Relaxed structures: TiCr2

In TiCr2, a fraction x of the Ti atoms was replaced by V. Every composition used one cell of 24 atoms with 8 of these sites, and the atoms and the lattice relaxed.

TiCr2 (Fd-3m), relaxed in r2SCAN (VASP):
{"group": "Fd-3m", "origin": 2, "cell": {"a": 6.809}, "sites": [["Cr", "16c", 0, 0, 0], ["Ti", "8b", 0.125, 0.125, 0.625]]}

Ti5V3Cr16 (P-43m), relaxed in PBEsol (VASP):
{"group": "P-43m", "cell": {"a": 6.718}, "sites": [["Cr", "4e", 0.1246, 0.1246, 0.1246], ["Cr", "12i", 0.1237, 0.3739, 0.3739], ["Ti", "1b", 0.5, 0.5, 0.5], ["Ti", "4e", 0.2495, 0.2495, 0.7505], ["V", "3d", 0, 0, 0.5]]}

Ti3V5Cr16 (P-43m), relaxed in PBEsol (VASP):
{"group": "P-43m", "cell": {"a": 6.682}, "sites": [["Cr", "4e", 0.3746, 0.3746, 0.6254], ["Cr", "12i", 0.1239, 0.1239, 0.6262], ["Ti", "3c", 0, 0.5, 0.5], ["V", "1a", 0, 0, 0], ["V", "4e", 0.2498, 0.2498, 0.2498]]}

TiV3Cr8 (P-4m2), relaxed in PBEsol (VASP):
{"group": "P-4m2", "cell": {"a": 4.712, "c": 6.663}, "sites": [["Cr", "4j", 0, 0.2489, 0.8731], ["Cr", "4k", 0.2493, 0.5, 0.623], ["Ti", "1b", 0.5, 0.5, 0], ["V", "1d", 0, 0, 0.5], ["V", "2g", 0, 0.5, 0.2504]]}

VCr2 (Fd-3m), relaxed in r2SCAN (VASP):
{"group": "Fd-3m", "origin": 2, "cell": {"a": 6.65}, "sites": [["Cr", "16c", 0, 0, 0], ["V", "8b", 0.125, 0.125, 0.625]]}
